Relaxed structures: GeSi3O8

In GeSi3O8, every Ge atom was replaced by Sn or Hf. Each began in the structure of GeSi3O8, and the atoms and the lattice relaxed within its symmetry.

HfSi3O8 (C2), held on the lattice of GeSi3O8, relaxed in PBE (Quantum ESPRESSO):
{"group": "C2", "cell": {"a": 7.194, "b": 7.19, "c": 7.095, "beta": 90.29}, "sites": [["Hf", "2b", 0, 0.1888, 0.5], ["O", "4c", 0.0394, 0.3271, 0.2664], ["O", "4c", 0.0681, 0.6878, 0.1758], ["O", "4c", 0.1688, 0.9511, 0.9327], ["O", "4c", 0.213, 0.0323, 0.5654], ["Si", "2a", 0, 0.8167, 0], ["Si", "4c", 0.1815, 0.499, 0.2322]]}
